Relaxed structures: SrPdF6

In SrPdF6, every F atom was replaced by Cl or Br. Each began in the structure of SrPdF6, and the atoms and the lattice relaxed within its symmetry.

SrPdF6 (R-3m), relaxed in mBEEF (VASP):
{"group": "R-3m", "cell": {"a": 7.318, "c": 6.993}, "sites": [["F", "18h", 0.0979, 0.5489, 0.3372], ["Pd", "3b", 0, 0, 0.5], ["Sr", "3a", 0, 0, 0]]}

SrPdF6 (R-3m), relaxed in rev-vdW-DF2 (CP2K):
{"group": "R-3m", "cell": {"a": 7.306, "c": 7.011}, "sites": [["F", "18h", 0.0958, 0.5479, 0.3415], ["Pd", "3b", 0, 0, 0.5], ["Sr", "3a", 0, 0, 0]]}

SrPdCl6 (R-3m), unstable to distortion according to a learned potential, relaxed in r2SCAN (our DFT code):
{"group": "R-3m", "cell": {"a": 10.173, "c": 7.369}, "sites": [["Cl", "18h", 0.1069, 0.2139, 0.6863], ["Pd", "3b", 0, 0, 0.5], ["Sr", "3a", 0, 0, 0]]}

SrPdBr6 (R-3m), unstable to distortion according to a learned potential, relaxed in mBEEF (VASP):
{"group": "R-3m", "cell": {"a": 11.521, "c": 7.52}, "sites": [["Br", "18h", 0.102, 0.204, 0.6907], ["Pd", "3b", 0, 0, 0.5], ["Sr", "3a", 0, 0, 0]]}

SrPdBr6 (R-3m), unstable to distortion according to a learned potential, relaxed in rev-vdW-DF2 (CP2K):
{"group": "R-3m", "cell": {"a": 10.795, "c": 7.684}, "sites": [["Br", "18h", 0.11, 0.2201, 0.6883], ["Pd", "3b", 0, 0, 0.5], ["Sr", "3a", 0, 0, 0]]}
